Relaxed structures: MgCN2

In MgCN2, every Mg atom was replaced by Zn, Sr or Cd. Each began in the structure of MgCN2, and the atoms and the lattice relaxed within its symmetry.

MgCN2 (R-3m), relaxed in OFR2 (VASP):
{"group": "R-3m", "cell": {"a": 3.246, "c": 14.131}, "sites": [["C", "3b", 0, 0, 0.5], ["Mg", "3a", 0, 0, 0], ["N", "6c", 0, 0, 0.4124]]}

ZnCN2 (R-3m), relaxed in OFR2 (VASP):
{"group": "R-3m", "cell": {"a": 3.228, "c": 14.009}, "sites": [["C", "3b", 0, 0, 0.5], ["N", "6c", 0, 0, 0.4114], ["Zn", "3a", 0, 0, 0]]}

SrCN2 (R-3m), relaxed in OFR2 (VASP):
{"group": "R-3m", "cell": {"a": 3.947, "c": 15.066}, "sites": [["C", "3b", 0, 0, 0.5], ["N", "6c", 0, 0, 0.4173], ["Sr", "3a", 0, 0, 0]]}

SrCN2 (R-3m), relaxed in LDA (SIESTA):
{"group": "R-3m", "cell": {"a": 3.901, "c": 14.967}, "sites": [["C", "3b", 0, 0, 0.5], ["N", "6c", 0, 0, 0.4163], ["Sr", "3a", 0, 0, 0]]}

CdCN2 (R-3m), relaxed in OFR2 (VASP):
{"group": "R-3m", "cell": {"a": 3.542, "c": 14.539}, "sites": [["C", "3b", 0, 0, 0.5], ["Cd", "3a", 0, 0, 0], ["N", "6c", 0, 0, 0.4145]]}
